Relaxed structures: Li4CdP2

One point defect at a time was put into Li4CdP2: Li vacancy (6-fold site); Li-on-Cd antisite; P-on-Cd antisite. The perfect cell has 28 atoms. Its lattice was held, and the atoms relaxed.

Li4CdP2 (R-3m), relaxed in PBEsol (VASP):
{"group": "R-3m", "cell": {"a": 4.336, "c": 24.06}, "sites": [["Cd", "3a", 0, 0, 0], ["Li", "6c", 0, 0, 0.2048], ["Li", "6c", 0, 0, 0.4208], ["P", "6c", 0, 0, 0.0994]]}

Li4CdP2 (R-3m), relaxed in PBEsol+D3 (SIESTA):
{"group": "R-3m", "cell": {"a": 4.312, "c": 23.793}, "sites": [["Cd", "3a", 0, 0, 0], ["Li", "6c", 0, 0, 0.2064], ["Li", "6c", 0, 0, 0.4224], ["P", "6c", 0, 0, 0.1004]]}

A neutral Li vacancy (6-fold site) in Li4CdP2 (R-3m), 28-atom cell, spin-polarized, relaxed in PBEsol (VASP):
{"group": "R3m", "cell": {"a": 8.673, "c": 24.06}, "sites": [["Cd", "3a", 0, 0, 0.0004], ["Cd", "9b", 0.0022, 0.5011, 0.0007], ["Li", "3a", 0, 0, 0.2025], ["Li", "3a", 0, 0, 0.5807], ["Li", "3a", 0, 0, 0.7963], ["Li", "9b", 0.1669, 0.3338, 0.5373], ["Li", "9b", 0.1671, 0.3342, 0.9134], ["Li", "9b", 0.1681, 0.3362, 0.756], ["Li", "9b", 0.1825, 0.365, 0.1253], ["P", "3a", 0, 0, 0.0994], ["P", "3a", 0, 0, 0.9011], ["P", "9b", 0.001, 0.5005, 0.9007], ["P", "9b", 0.1727, 0.3454, 0.4329]]}

A neutral Li vacancy (6-fold site) in Li4CdP2 (R-3m), 28-atom cell, spin-polarized, relaxed in PBEsol+D3 (SIESTA):
{"group": "R3m", "cell": {"a": 8.624, "c": 23.793}, "sites": [["Cd", "3a", 0, 0, 0.4994], ["Cd", "9b", 0.1687, 0.3374, 0.8328], ["Li", "3a", 0, 0, 0.2955], ["Li", "3a", 0, 0, 0.7057], ["Li", "3a", 0, 0, 0.9206], ["Li", "9b", 0.0003, 0.5001, 0.9217], ["Li", "9b", 0.0036, 0.5018, 0.0745], ["Li", "9b", 0.034, 0.517, 0.7097], ["Li", "9b", 0.1667, 0.3334, 0.628], ["P", "3a", 0, 0, 0.3993], ["P", "3a", 0, 0, 0.5999], ["P", "9b", 0.0112, 0.5056, 0.3996], ["P", "9b", 0.1674, 0.3347, 0.9338]]}

A neutral Li-on-Cd antisite in Li4CdP2 (R-3m), 28-atom cell, relaxed in PBEsol (VASP):
{"group": "R-3m", "cell": {"a": 8.673, "c": 24.06}, "sites": [["Cd", "9e", 0, 0.5, 0], ["Li", "3a", 0, 0, 0], ["Li", "6c", 0, 0, 0.2009], ["Li", "6c", 0, 0, 0.4211], ["Li", "18h", 0.0038, 0.5019, 0.5808], ["Li", "18h", 0.0061, 0.503, 0.7957], ["P", "6c", 0, 0, 0.098], ["P", "18h", 0.0006, 0.5003, 0.0993]]}

A neutral Li-on-Cd antisite in Li4CdP2 (R-3m), 28-atom cell, relaxed in PBEsol+D3 (SIESTA):
{"group": "R-3m", "cell": {"a": 8.624, "c": 23.793}, "sites": [["Cd", "9e", 0, 0.5, 0], ["Li", "3a", 0, 0, 0], ["Li", "6c", 0, 0, 0.2016], ["Li", "6c", 0, 0, 0.4228], ["Li", "18h", 0.0034, 0.5017, 0.5807], ["Li", "18h", 0.0053, 0.5026, 0.7942], ["P", "6c", 0, 0, 0.0982], ["P", "18h", 0.0002, 0.5001, 0.1003]]}

A neutral P-on-Cd antisite in Li4CdP2 (R-3m), 28-atom cell, spin-polarized, relaxed in PBEsol (VASP):
28
Lattice="8.6729 0 0 4.3365 -7.511 0 -4.3365 2.5037 -8.0199" pbc="T T T"
P 0.881 -4.495 -8.008
Cd -2.055 -1.184 -7.925
Li 2.094 1.21 -6.464
P 8.65 -5.019 -6.086
Li -0.017 -2.507 -5.969
Li -2.18 1.241 -5.967
Li 4.334 -2.504 -5.937
P 4.327 -5.028 -5.68
P 2.144 -1.247 -5.68
P 6.506 -1.249 -5.531
Li 6.451 -3.827 -4.964
Li 0.058 0.034 -4.958
Li 4.246 -0.008 -4.964
Li 2.187 -3.743 -4.893
Li 4.27 -5.009 -3.089
Li 8.728 -4.972 -3.072
Li 2.131 -1.305 -3.09
Li 6.521 -1.238 -2.989
P 6.52 -3.753 -2.429
P 4.344 0.018 -2.429
Li 6.526 -6.244 -2.271
P 2.154 -3.76 -2.297
Li 4.358 -2.488 -2.091
P -0.007 0 -1.919
Li 10.771 -6.275 -1.705
Li 8.621 -2.551 -1.705
Cd 8.08 -7.438 -0.047
Cd 6.267 -4.303 -0.048
